Relaxed structures: YAlSi2

One point defect at a time was put into YAlSi2: Si vacancy (3-fold site); Si vacancy (4-fold site); Y vacancy. The perfect cell has 32 atoms. Its lattice was held, and the atoms relaxed.

YAlSi2 (P-3m1), relaxed in MS-B86bl (VASP):
{"group": "P-3m1", "cell": {"a": 4.132, "c": 10.706}, "sites": [["Al", "2d", "1/3", "2/3", 0.5879], ["Si", "2d", "1/3", "2/3", 0.3493], ["Si", "2d", "1/3", "2/3", 0.9919], ["Y", "2c", 0, 0, 0.1784]]}

A neutral Si vacancy (3-fold site) in YAlSi2 (P-3m1), 32-atom cell, relaxed in r2SCAN (our DFT code):
{"group": "P3m1", "cell": {"a": 8.221, "c": 10.742}, "sites": [["Al", "1a", 0, 0, 0.4155], ["Al", "1c", "2/3", "1/3", 0.5874], ["Al", "3d", 0.0013, 0.5007, 0.4127], ["Al", "3d", 0.1662, 0.3325, 0.5852], ["Si", "1a", 0, 0, 0.6546], ["Si", "1c", "2/3", "1/3", 0.3509], ["Si", "1c", "2/3", "1/3", 0.9942], ["Si", "3d", 0.0014, 0.5007, 0.6498], ["Si", "3d", 0.0039, 0.502, 0.0068], ["Si", "3d", 0.1596, 0.3193, 0.9943], ["Si", "3d", 0.1659, 0.3318, 0.3478], ["Y", "1b", "1/3", "2/3", 0.178], ["Y", "1b", "1/3", "2/3", 0.8245], ["Y", "3d", 0.3403, 0.1702, 0.8206], ["Y", "3d", 0.341, 0.1705, 0.1789]]}

A neutral Si vacancy (3-fold site) in YAlSi2 (P-3m1), 32-atom cell, relaxed in PBEsol (our DFT code):
{"group": "P3m1", "cell": {"a": 8.222, "c": 10.482}, "sites": [["Al", "1a", 0, 0, 0.4135], ["Al", "1c", "2/3", "1/3", 0.5901], ["Al", "3d", 0.0015, 0.5008, 0.4101], ["Al", "3d", 0.166, 0.332, 0.5878], ["Si", "1a", 0, 0, 0.6586], ["Si", "1c", "2/3", "1/3", 0.3483], ["Si", "1c", "2/3", "1/3", 0.9945], ["Si", "3d", 0.0015, 0.5008, 0.6524], ["Si", "3d", 0.0046, 0.5023, 0.0064], ["Si", "3d", 0.1584, 0.3168, 0.9945], ["Si", "3d", 0.1657, 0.3313, 0.3446], ["Y", "1b", "1/3", "2/3", 0.179], ["Y", "1b", "1/3", "2/3", 0.8235], ["Y", "3d", 0.3403, 0.1701, 0.8197], ["Y", "3d", 0.3406, 0.1703, 0.1798]]}

A neutral Si vacancy (3-fold site) in YAlSi2 (P-3m1), 32-atom cell, relaxed in MS-B86bl (VASP):
{"group": "P3m1", "cell": {"a": 8.265, "c": 10.706}, "sites": [["Al", "1a", 0, 0, 0.4132], ["Al", "1c", "2/3", "1/3", 0.5898], ["Al", "3d", 0.0014, 0.5007, 0.4104], ["Al", "3d", 0.1662, 0.3324, 0.5875], ["Si", "1a", 0, 0, 0.6541], ["Si", "1c", "2/3", "1/3", 0.3514], ["Si", "1c", "2/3", "1/3", 0.9937], ["Si", "3d", 0.0014, 0.5007, 0.6494], ["Si", "3d", 0.0046, 0.5023, 0.0072], ["Si", "3d", 0.1589, 0.3178, 0.9942], ["Si", "3d", 0.1659, 0.3317, 0.3481], ["Y", "1b", "1/3", "2/3", 0.1789], ["Y", "1b", "1/3", "2/3", 0.8243], ["Y", "3d", 0.3404, 0.1702, 0.8197], ["Y", "3d", 0.3407, 0.1704, 0.1795]]}

A neutral Si vacancy (4-fold site) in YAlSi2 (P-3m1), 32-atom cell, relaxed in r2SCAN (our DFT code):
{"group": "P3m1", "cell": {"a": 8.221, "c": 10.742}, "sites": [["Al", "1a", 0, 0, 0.4146], ["Al", "1c", "2/3", "1/3", 0.5896], ["Al", "3d", 0.0011, 0.5005, 0.4159], ["Al", "3d", 0.1421, 0.2842, 0.5983], ["Si", "1a", 0, 0, 0.9993], ["Si", "1c", "2/3", "1/3", 0.3485], ["Si", "1c", "2/3", "1/3", 0.9867], ["Si", "3d", 0.0029, 0.5014, 0.0076], ["Si", "3d", 0.0061, 0.5031, 0.6472], ["Si", "3d", 0.1654, 0.3309, 0.3509], ["Si", "3d", 0.1661, 0.3322, 0.9889], ["Y", "1b", "1/3", "2/3", 0.1792], ["Y", "1b", "1/3", "2/3", 0.8201], ["Y", "3d", 0.3303, 0.1652, 0.1764], ["Y", "3d", 0.3388, 0.1694, 0.8174]]}

A neutral Si vacancy (4-fold site) in YAlSi2 (P-3m1), 32-atom cell, relaxed in PBEsol (our DFT code):
{"group": "P3m1", "cell": {"a": 8.222, "c": 10.482}, "sites": [["Al", "1a", 0, 0, 0.4103], ["Al", "1c", "2/3", "1/3", 0.5927], ["Al", "3d", 0.0006, 0.5003, 0.4127], ["Al", "3d", 0.1409, 0.2818, 0.601], ["Si", "1a", 0, 0, 0.9991], ["Si", "1c", "2/3", "1/3", 0.3453], ["Si", "1c", "2/3", "1/3", 0.988], ["Si", "3d", 0.003, 0.5015, 0.0073], ["Si", "3d", 0.0073, 0.5037, 0.6493], ["Si", "3d", 0.1654, 0.3307, 0.3485], ["Si", "3d", 0.1661, 0.3322, 0.9895], ["Y", "1b", "1/3", "2/3", 0.1802], ["Y", "1b", "1/3", "2/3", 0.8204], ["Y", "3d", 0.3309, 0.1654, 0.1771], ["Y", "3d", 0.34, 0.17, 0.8179]]}

A neutral Si vacancy (4-fold site) in YAlSi2 (P-3m1), 32-atom cell, relaxed in MS-B86bl (VASP):
{"group": "P3m1", "cell": {"a": 8.265, "c": 10.706}, "sites": [["Al", "1a", 0, 0, 0.4112], ["Al", "1c", "2/3", "1/3", 0.5927], ["Al", "3d", 0.0011, 0.5005, 0.4136], ["Al", "3d", 0.1402, 0.2804, 0.6009], ["Si", "1a", 0, 0, 0.001], ["Si", "1c", "2/3", "1/3", 0.349], ["Si", "1c", "2/3", "1/3", 0.9864], ["Si", "3d", 0.0031, 0.5016, 0.0084], ["Si", "3d", 0.0071, 0.5036, 0.6464], ["Si", "3d", 0.1652, 0.3304, 0.351], ["Si", "3d", 0.1661, 0.3321, 0.9876], ["Y", "1b", "1/3", "2/3", 0.1799], ["Y", "1b", "1/3", "2/3", 0.8192], ["Y", "3d", 0.3306, 0.1653, 0.177], ["Y", "3d", 0.3395, 0.1698, 0.817]]}

A neutral Y vacancy in YAlSi2 (P-3m1), 32-atom cell, relaxed in r2SCAN (our DFT code):
{"group": "P3m1", "cell": {"a": 8.221, "c": 10.742}, "sites": [["Al", "1b", "1/3", "2/3", 0.584], ["Al", "1c", "2/3", "1/3", 0.4196], ["Al", "3d", 0.1642, 0.3284, 0.4081], ["Al", "3d", 0.337, 0.1685, 0.5832], ["Si", "1b", "1/3", "2/3", 0.3488], ["Si", "1b", "1/3", "2/3", 0.9855], ["Si", "1c", "2/3", "1/3", 0.0067], ["Si", "1c", "2/3", "1/3", 0.659], ["Si", "3d", 0.164, 0.3279, 0.0193], ["Si", "3d", 0.1663, 0.3326, 0.6496], ["Si", "3d", 0.3346, 0.1673, 0.993], ["Si", "3d", 0.3349, 0.1675, 0.3473], ["Y", "1a", 0, 0, 0.8197], ["Y", "3d", 0.0005, 0.5002, 0.8189], ["Y", "3d", 0.5007, 0.0015, 0.1801]]}

A neutral Y vacancy in YAlSi2 (P-3m1), 32-atom cell, relaxed in PBEsol (our DFT code):
{"group": "P3m1", "cell": {"a": 8.222, "c": 10.482}, "sites": [["Al", "1a", 0, 0, 0.4147], ["Al", "1c", "2/3", "1/3", 0.5871], ["Al", "3d", 0.0044, 0.5022, 0.4057], ["Al", "3d", 0.165, 0.33, 0.5848], ["Si", "1a", 0, 0, 0.0054], ["Si", "1a", 0, 0, 0.6607], ["Si", "1c", "2/3", "1/3", 0.3464], ["Si", "1c", "2/3", "1/3", 0.9868], ["Si", "3d", 0.001, 0.5005, 0.6524], ["Si", "3d", 0.0055, 0.5028, 0.0206], ["Si", "3d", 0.1662, 0.3324, 0.9945], ["Si", "3d", 0.167, 0.334, 0.3422], ["Y", "1b", "1/3", "2/3", 0.8205], ["Y", "3d", 0.3316, 0.1658, 0.181], ["Y", "3d", 0.3342, 0.1671, 0.8189]]}

A neutral Y vacancy in YAlSi2 (P-3m1), 32-atom cell, relaxed in MS-B86bl (VASP):
{"group": "P3m1", "cell": {"a": 8.265, "c": 10.706}, "sites": [["Al", "1a", 0, 0, 0.418], ["Al", "1c", "2/3", "1/3", 0.586], ["Al", "3d", 0.0049, 0.5024, 0.4048], ["Al", "3d", 0.1646, 0.3293, 0.5855], ["Si", "1a", 0, 0, 0.0075], ["Si", "1a", 0, 0, 0.6599], ["Si", "1c", "2/3", "1/3", 0.3489], ["Si", "1c", "2/3", "1/3", 0.9847], ["Si", "3d", 0.0007, 0.5003, 0.6488], ["Si", "3d", 0.0066, 0.5033, 0.0218], ["Si", "3d", 0.1657, 0.3314, 0.3471], ["Si", "3d", 0.1664, 0.3328, 0.9923], ["Y", "1b", "1/3", "2/3", 0.8189], ["Y", "3d", 0.3318, 0.1659, 0.1807], ["Y", "3d", 0.334, 0.167, 0.8185]]}
